Crystal record: KLi2AuO2 (Imm2)

This crystal was modelled from KLi2AuO2 (I4mm; itself made from KNa2CuO2 by substitution) by rearranging the Li and Au atoms into a pattern of space group Imm2.

How was it computed?
The geometry is from PBE (VASP, 520 eV cutoff) under symmetry constraints. Single-point runs followed with the hybrid HSE06@PBE (GPAW) and r2SCAN+D4 (VASP). Values from the machine-learned potential MACE-MPA-0 follow a separate relaxation.

Computing times, on virtual CPUs of a shared server
Method | k-points | One run
PBE (VASP) | 10×10×10 | not given
r2SCAN+D4 (VASP) | 10×10×10 | not given
HSE06@PBE (GPAW) | 6×6×6 | 15 min on 6 CPUs
MACE-MPA-0 | n/a | under 1 s on 1 CPU
One run is the wall time to compute the 6-atom cell from scratch, at fixed geometry with those k-points, plus any analysis of its bands, orbitals and charges, which differs between methods.

A machine-learned potential finds that this structure, once disturbed, distorts and gains at least 16 meV per atom.

What does the calculation predict?
Property | Method and value
Band gap (eV) | PBE gives 0.71, HSE06@PBE gives 2.34, r2SCAN+D4 gives 1.00
Formation energy (eV/atom) | PBE gives −1.002, MACE-MPA-0 gives −1.060
Volume per atom (Å³) | PBE gives 16.03, MACE-MPA-0 gives 16.24
Harmonic-mean electron mass (m_e) | PBE gives 0.358

In PBE the gap is direct; the valence edge is mainly O p. Local-orbital vdW-DF-C09 in the program SIESTA disagrees on the volume per atom, giving 14.63 Å³.

What is known of its stability?
At 0 K, MACE-MPA-0 finds it unstable, with imaginary vibration at the zone centre (down to 232i cm⁻¹).

Where are the atoms?
The crystal is orthorhombic (Imm2). Its primitive cell in extended XYZ format, in Å:
6
Lattice="-2.779 0 2.779 2.9702 0 2.9703 -0.0956 5.8247 -2.8746" pbc="T T T"
Li 1.485 3.068 1.485
Li 0 0.139 0
Au -1.39 1.858 1.389
O 0.096 4.189 2.875
O 0 2.16 0
K 0 4.837 0